Relaxed structures: Zr2Nb3N5

In Zr2Nb3N5 at 20 GPa, every Nb atom was replaced by Ta or W. Each began in the structure of Zr2Nb3N5, and the atoms and the lattice relaxed at 20 GPa within its symmetry.

Zr2Nb3N5 (R-3m), at 20 GPa, relaxed in PBEsol:
{"group": "R-3m", "cell": {"a": 3.09, "c": 37.601}, "sites": [["N", "3a", 0, 0, 0], ["N", "6c", 0, 0, 0.1996], ["N", "6c", 0, 0, 0.3981], ["Nb", "3b", 0, 0, 0.5], ["Nb", "6c", 0, 0, 0.301], ["Zr", "6c", 0, 0, 0.0995]]}

Zr2Ta3N5 (R-3m), at 20 GPa, relaxed in PBEsol:
{"group": "R-3m", "cell": {"a": 3.086, "c": 37.656}, "sites": [["N", "3a", 0, 0, 0], ["N", "6c", 0, 0, 0.1987], ["N", "6c", 0, 0, 0.3974], ["Ta", "3b", 0, 0, 0.5], ["Ta", "6c", 0, 0, 0.301], ["Zr", "6c", 0, 0, 0.0996]]}

Zr2W3N5 (R-3m), at 20 GPa, relaxed in PBEsol:
{"group": "R-3m", "cell": {"a": 3.066, "c": 37.069}, "sites": [["N", "3a", 0, 0, 0], ["N", "6c", 0, 0, 0.1989], ["N", "6c", 0, 0, 0.3975], ["W", "3b", 0, 0, 0.5], ["W", "6c", 0, 0, 0.299], ["Zr", "6c", 0, 0, 0.0992]]}

Zr2W3N5 (R-3m), at 20 GPa, relaxed in r2SCAN:
{"group": "R-3m", "cell": {"a": 3.089, "c": 37.175}, "sites": [["N", "3a", 0, 0, 0], ["N", "6c", 0, 0, 0.1992], ["N", "6c", 0, 0, 0.3977], ["W", "3b", 0, 0, 0.5], ["W", "6c", 0, 0, 0.2986], ["Zr", "6c", 0, 0, 0.099]]}
